Relaxed structures: In5P2As2Sb

In In5P2As2Sb, every In atom was replaced by B, Al or Ga. Each began in the structure of In5P2As2Sb, and the atoms and the lattice relaxed within its symmetry.

In5P2As2Sb (R3m), relaxed in r2SCAN (our DFT code):
{"group": "R3m", "cell": {"a": 4.323, "c": 53.1}, "sites": [["As", "3a", 0, 0, 0.5992], ["As", "3a", 0, 0, 0.8031], ["In", "3a", 0, 0, 0.0451], ["In", "3a", 0, 0, 0.2493], ["In", "3a", 0, 0, 0.4532], ["In", "3a", 0, 0, 0.649], ["In", "3a", 0, 0, 0.853], ["P", "3a", 0, 0, 0.201], ["P", "3a", 0, 0, 0.9971], ["Sb", "3a", 0, 0, 0.4]]}

In5P2As2Sb (R3m), relaxed in PBEsol (our DFT code):
{"group": "R3m", "cell": {"a": 4.303, "c": 52.873}, "sites": [["As", "3a", 0, 0, 0.5992], ["As", "3a", 0, 0, 0.8032], ["In", "3a", 0, 0, 0.0449], ["In", "3a", 0, 0, 0.2493], ["In", "3a", 0, 0, 0.4532], ["In", "3a", 0, 0, 0.6491], ["In", "3a", 0, 0, 0.8531], ["P", "3a", 0, 0, 0.201], ["P", "3a", 0, 0, 0.9969], ["Sb", "3a", 0, 0, 0.4001]]}

In5P2As2Sb (R3m), relaxed in HSE06 (our DFT code):
{"group": "R3m", "cell": {"a": 4.318, "c": 53.079}, "sites": [["As", "3a", 0, 0, 0.197], ["As", "3a", 0, 0, 0.4007], ["In", "3a", 0, 0, 0.147], ["In", "3a", 0, 0, 0.3509], ["In", "3a", 0, 0, 0.5469], ["In", "3a", 0, 0, 0.7507], ["In", "3a", 0, 0, 0.9548], ["P", "3a", 0, 0, 0.0028], ["P", "3a", 0, 0, 0.799], ["Sb", "3a", 0, 0, 0.6]]}

B5P2As2Sb (R3m), relaxed in r2SCAN (our DFT code):
{"group": "R3m", "cell": {"a": 3.383, "c": 41.527}, "sites": [["As", "3a", 0, 0, 0.5992], ["As", "3a", 0, 0, 0.8034], ["B", "3a", 0, 0, 0.0439], ["B", "3a", 0, 0, 0.249], ["B", "3a", 0, 0, 0.4535], ["B", "3a", 0, 0, 0.6493], ["B", "3a", 0, 0, 0.8536], ["P", "3a", 0, 0, 0.2019], ["P", "3a", 0, 0, 0.9976], ["Sb", "3a", 0, 0, 0.3987]]}

B5P2As2Sb (R3m), relaxed in PBEsol (our DFT code):
{"group": "R3m", "cell": {"a": 3.369, "c": 41.373}, "sites": [["As", "3a", 0, 0, 0.5992], ["As", "3a", 0, 0, 0.8034], ["B", "3a", 0, 0, 0.0438], ["B", "3a", 0, 0, 0.2489], ["B", "3a", 0, 0, 0.4536], ["B", "3a", 0, 0, 0.6493], ["B", "3a", 0, 0, 0.8537], ["P", "3a", 0, 0, 0.2018], ["P", "3a", 0, 0, 0.9974], ["Sb", "3a", 0, 0, 0.3989]]}

B5P2As2Sb (R3m), relaxed in HSE06 (our DFT code):
{"group": "R3m", "cell": {"a": 3.372, "c": 41.404}, "sites": [["As", "3a", 0, 0, 0.1966], ["As", "3a", 0, 0, 0.4008], ["B", "3a", 0, 0, 0.1464], ["B", "3a", 0, 0, 0.3507], ["B", "3a", 0, 0, 0.5465], ["B", "3a", 0, 0, 0.751], ["B", "3a", 0, 0, 0.956], ["P", "3a", 0, 0, 0.0024], ["P", "3a", 0, 0, 0.7982], ["Sb", "3a", 0, 0, 0.6012]]}

B5P2As2Sb (R3m), relaxed in LDA (CP2K):
{"group": "R3m", "cell": {"a": 3.347, "c": 41.058}, "sites": [["As", "3a", 0, 0, 0.1966], ["As", "3a", 0, 0, 0.4008], ["B", "3a", 0, 0, 0.1463], ["B", "3a", 0, 0, 0.3507], ["B", "3a", 0, 0, 0.5465], ["B", "3a", 0, 0, 0.7511], ["B", "3a", 0, 0, 0.956], ["P", "3a", 0, 0, 0.0025], ["P", "3a", 0, 0, 0.7982], ["Sb", "3a", 0, 0, 0.6012]]}

Al5P2As2Sb (R3m), relaxed in r2SCAN (our DFT code):
{"group": "R3m", "cell": {"a": 4.025, "c": 49.441}, "sites": [["Al", "3a", 0, 0, 0.0447], ["Al", "3a", 0, 0, 0.2492], ["Al", "3a", 0, 0, 0.4536], ["Al", "3a", 0, 0, 0.6489], ["Al", "3a", 0, 0, 0.8532], ["As", "3a", 0, 0, 0.5991], ["As", "3a", 0, 0, 0.8034], ["P", "3a", 0, 0, 0.2012], ["P", "3a", 0, 0, 0.9967], ["Sb", "3a", 0, 0, 0.4]]}

Al5P2As2Sb (R3m), relaxed in PBEsol (our DFT code):
{"group": "R3m", "cell": {"a": 4.018, "c": 49.358}, "sites": [["Al", "3a", 0, 0, 0.0446], ["Al", "3a", 0, 0, 0.2492], ["Al", "3a", 0, 0, 0.4536], ["Al", "3a", 0, 0, 0.6489], ["Al", "3a", 0, 0, 0.8533], ["As", "3a", 0, 0, 0.5991], ["As", "3a", 0, 0, 0.8034], ["P", "3a", 0, 0, 0.2011], ["P", "3a", 0, 0, 0.9967], ["Sb", "3a", 0, 0, 0.4001]]}

Al5P2As2Sb (R3m), relaxed in HSE06 (our DFT code):
{"group": "R3m", "cell": {"a": 4.023, "c": 49.437}, "sites": [["Al", "3a", 0, 0, 0.0447], ["Al", "3a", 0, 0, 0.2492], ["Al", "3a", 0, 0, 0.4535], ["Al", "3a", 0, 0, 0.6489], ["Al", "3a", 0, 0, 0.8532], ["As", "3a", 0, 0, 0.5991], ["As", "3a", 0, 0, 0.8034], ["P", "3a", 0, 0, 0.2011], ["P", "3a", 0, 0, 0.9968], ["Sb", "3a", 0, 0, 0.4]]}

Al5P2As2Sb (R3m), relaxed in LDA (CP2K):
{"group": "R3m", "cell": {"a": 3.988, "c": 48.963}, "sites": [["Al", "3a", 0, 0, 0.1469], ["Al", "3a", 0, 0, 0.351], ["Al", "3a", 0, 0, 0.5466], ["Al", "3a", 0, 0, 0.7508], ["Al", "3a", 0, 0, 0.9551], ["As", "3a", 0, 0, 0.1967], ["As", "3a", 0, 0, 0.4008], ["P", "3a", 0, 0, 0.0031], ["P", "3a", 0, 0, 0.7989], ["Sb", "3a", 0, 0, 0.6001]]}

Ga5P2As2Sb (R3m), relaxed in r2SCAN (our DFT code):
{"group": "R3m", "cell": {"a": 4.012, "c": 49.223}, "sites": [["As", "3a", 0, 0, 0.1969], ["As", "3a", 0, 0, 0.4008], ["Ga", "3a", 0, 0, 0.1469], ["Ga", "3a", 0, 0, 0.3509], ["Ga", "3a", 0, 0, 0.5468], ["Ga", "3a", 0, 0, 0.7507], ["Ga", "3a", 0, 0, 0.955], ["P", "3a", 0, 0, 0.0028], ["P", "3a", 0, 0, 0.7988], ["Sb", "3a", 0, 0, 0.6004]]}

Ga5P2As2Sb (R3m), relaxed in PBEsol (our DFT code):
{"group": "R3m", "cell": {"a": 4.004, "c": 49.123}, "sites": [["As", "3a", 0, 0, 0.5992], ["As", "3a", 0, 0, 0.8033], ["Ga", "3a", 0, 0, 0.0447], ["Ga", "3a", 0, 0, 0.2492], ["Ga", "3a", 0, 0, 0.4533], ["Ga", "3a", 0, 0, 0.6491], ["Ga", "3a", 0, 0, 0.8533], ["P", "3a", 0, 0, 0.2012], ["P", "3a", 0, 0, 0.997], ["Sb", "3a", 0, 0, 0.3997]]}

Ga5P2As2Sb (R3m), relaxed in HSE06 (our DFT code):
{"group": "R3m", "cell": {"a": 4.019, "c": 49.357}, "sites": [["As", "3a", 0, 0, 0.1969], ["As", "3a", 0, 0, 0.4008], ["Ga", "3a", 0, 0, 0.1469], ["Ga", "3a", 0, 0, 0.3509], ["Ga", "3a", 0, 0, 0.5469], ["Ga", "3a", 0, 0, 0.7508], ["Ga", "3a", 0, 0, 0.955], ["P", "3a", 0, 0, 0.0027], ["P", "3a", 0, 0, 0.7988], ["Sb", "3a", 0, 0, 0.6004]]}

Ga5P2As2Sb (R3m), relaxed in LDA (CP2K):
{"group": "R3m", "cell": {"a": 3.976, "c": 48.776}, "sites": [["As", "3a", 0, 0, 0.5992], ["As", "3a", 0, 0, 0.8032], ["Ga", "3a", 0, 0, 0.0449], ["Ga", "3a", 0, 0, 0.2492], ["Ga", "3a", 0, 0, 0.4532], ["Ga", "3a", 0, 0, 0.6492], ["Ga", "3a", 0, 0, 0.8532], ["P", "3a", 0, 0, 0.2012], ["P", "3a", 0, 0, 0.9972], ["Sb", "3a", 0, 0, 0.3996]]}

Ga5P2As2Sb (R3m), held on the lattice of In5P2As2Sb, relaxed in r2SCAN (our DFT code):
{"group": "R3m", "cell": {"a": 4.323, "c": 53.107}, "sites": [["As", "3a", 0, 0, 0.5992], ["As", "3a", 0, 0, 0.8033], ["Ga", "3a", 0, 0, 0.0448], ["Ga", "3a", 0, 0, 0.2493], ["Ga", "3a", 0, 0, 0.4534], ["Ga", "3a", 0, 0, 0.6489], ["Ga", "3a", 0, 0, 0.8533], ["P", "3a", 0, 0, 0.2018], ["P", "3a", 0, 0, 0.9976], ["Sb", "3a", 0, 0, 0.3984]]}

Ga5P2As2Sb (R3m), held on the lattice of In5P2As2Sb, relaxed in PBEsol (our DFT code):
{"group": "R3m", "cell": {"a": 4.303, "c": 52.873}, "sites": [["As", "3a", 0, 0, 0.599], ["As", "3a", 0, 0, 0.8034], ["Ga", "3a", 0, 0, 0.0443], ["Ga", "3a", 0, 0, 0.2492], ["Ga", "3a", 0, 0, 0.4539], ["Ga", "3a", 0, 0, 0.6487], ["Ga", "3a", 0, 0, 0.8537], ["P", "3a", 0, 0, 0.2018], ["P", "3a", 0, 0, 0.9973], ["Sb", "3a", 0, 0, 0.3987]]}

Ga5P2As2Sb (R3m), held on the lattice of In5P2As2Sb, relaxed in HSE06 (our DFT code):
{"group": "R3m", "cell": {"a": 4.318, "c": 53.081}, "sites": [["As", "3a", 0, 0, 0.5993], ["As", "3a", 0, 0, 0.8031], ["Ga", "3a", 0, 0, 0.0451], ["Ga", "3a", 0, 0, 0.2493], ["Ga", "3a", 0, 0, 0.453], ["Ga", "3a", 0, 0, 0.6491], ["Ga", "3a", 0, 0, 0.853], ["P", "3a", 0, 0, 0.2017], ["P", "3a", 0, 0, 0.9978], ["Sb", "3a", 0, 0, 0.3985]]}

Ga5P2As2Sb (R3m), held on the lattice of In5P2As2Sb, relaxed in LDA (CP2K):
{"group": "R3m", "cell": {"a": 4.275, "c": 52.483}, "sites": [["As", "3a", 0, 0, 0.1967], ["As", "3a", 0, 0, 0.4009], ["Ga", "3a", 0, 0, 0.1464], ["Ga", "3a", 0, 0, 0.3513], ["Ga", "3a", 0, 0, 0.5462], ["Ga", "3a", 0, 0, 0.7507], ["Ga", "3a", 0, 0, 0.9556], ["P", "3a", 0, 0, 0.0026], ["P", "3a", 0, 0, 0.7983], ["Sb", "3a", 0, 0, 0.6014]]}
